Relaxed structures: In2PAs

One point defect at a time was put into In2PAs: As-on-P antisite; In-on-P antisite; Li interstitial. The perfect cell has 28 atoms. Its lattice was held, and the atoms relaxed.

A neutral As-on-P antisite in In2PAs (R3m), 28-atom cell, relaxed in r2SCAN (VASP):
{"group": "R3", "cell": {"a": 11.232, "c": 20.816}, "sites": [["As", "3a", 0, 0, 0.2318], ["As", "3a", 0, 0, 0.7325], ["As", "9b", 0.048, 0.8086, 0.3997], ["As", "9b", 0.1424, 0.4276, 0.732], ["In", "3a", 0, 0, 0.3578], ["In", "3a", 0, 0, 0.8594], ["In", "9b", 0.0465, 0.8083, 0.5262], ["In", "9b", 0.0481, 0.8099, 0.0217], ["In", "9b", 0.1384, 0.4228, 0.8585], ["In", "9b", 0.1433, 0.4289, 0.3543], ["P", "9b", 0.0466, 0.8099, 0.8989], ["P", "9b", 0.1431, 0.4302, 0.2316]]}

A neutral In-on-P antisite in In2PAs (R3m), 28-atom cell, spin-polarized, relaxed in r2SCAN (VASP):
{"group": "R3", "cell": {"a": 11.232, "c": 20.816}, "sites": [["As", "3a", 0, 0, 0.7321], ["As", "9b", 0.0488, 0.8054, 0.3994], ["As", "9b", 0.1407, 0.4252, 0.7326], ["In", "3a", 0, 0, 0.2294], ["In", "3a", 0, 0, 0.3651], ["In", "3a", 0, 0, 0.8584], ["In", "9b", 0.0412, 0.8035, 0.526], ["In", "9b", 0.048, 0.8124, 0.0219], ["In", "9b", 0.1307, 0.4119, 0.8598], ["In", "9b", 0.1435, 0.4304, 0.3525], ["P", "9b", 0.0425, 0.8108, 0.8993], ["P", "9b", 0.1428, 0.4364, 0.2303]]}

A neutral In-on-P antisite in In2PAs (R3m), 28-atom cell, spin-polarized, relaxed in PBE (VASP):
{"group": "R3", "cell": {"a": 11.357, "c": 21.05}, "sites": [["As", "3a", 0, 0, 0.7321], ["As", "9b", 0.049, 0.805, 0.3993], ["As", "9b", 0.1413, 0.4257, 0.7325], ["In", "3a", 0, 0, 0.2296], ["In", "3a", 0, 0, 0.367], ["In", "3a", 0, 0, 0.8584], ["In", "9b", 0.0418, 0.8042, 0.5262], ["In", "9b", 0.048, 0.8125, 0.0215], ["In", "9b", 0.1295, 0.4104, 0.8596], ["In", "9b", 0.1434, 0.4308, 0.3524], ["P", "9b", 0.0424, 0.8107, 0.8991], ["P", "9b", 0.143, 0.4361, 0.2305]]}

A neutral Li interstitial in In2PAs (R3m), 28-atom cell, relaxed in r2SCAN (VASP):
{"group": "R3", "cell": {"a": 11.232, "c": 20.816}, "sites": [["As", "3a", 0, 0, 0.4516], ["As", "9b", 0.0498, 0.812, 0.117], ["As", "9b", 0.1427, 0.4288, 0.4504], ["In", "3a", 0, 0, 0.072], ["In", "3a", 0, 0, 0.5781], ["In", "9b", 0.0459, 0.8091, 0.2436], ["In", "9b", 0.0481, 0.805, 0.7378], ["In", "9b", 0.1379, 0.4227, 0.579], ["In", "9b", 0.145, 0.4304, 0.0723], ["Li", "3a", 0, 0, 0.8262], ["P", "3a", 0, 0, 0.9485], ["P", "9b", 0.0457, 0.8085, 0.6161], ["P", "9b", 0.1431, 0.4307, 0.9502]]}

A neutral Li interstitial in In2PAs (R3m), 28-atom cell, relaxed in PBE (VASP):
{"group": "R3", "cell": {"a": 11.357, "c": 21.05}, "sites": [["As", "3a", 0, 0, 0.4516], ["As", "9b", 0.0495, 0.8118, 0.1171], ["As", "9b", 0.1425, 0.4285, 0.4505], ["In", "3a", 0, 0, 0.0718], ["In", "3a", 0, 0, 0.5783], ["In", "9b", 0.0461, 0.809, 0.2439], ["In", "9b", 0.0481, 0.8055, 0.7378], ["In", "9b", 0.1382, 0.4229, 0.579], ["In", "9b", 0.1455, 0.4303, 0.0719], ["Li", "3a", 0, 0, 0.8263], ["P", "3a", 0, 0, 0.9484], ["P", "9b", 0.0458, 0.8086, 0.6162], ["P", "9b", 0.1431, 0.4306, 0.95]]}
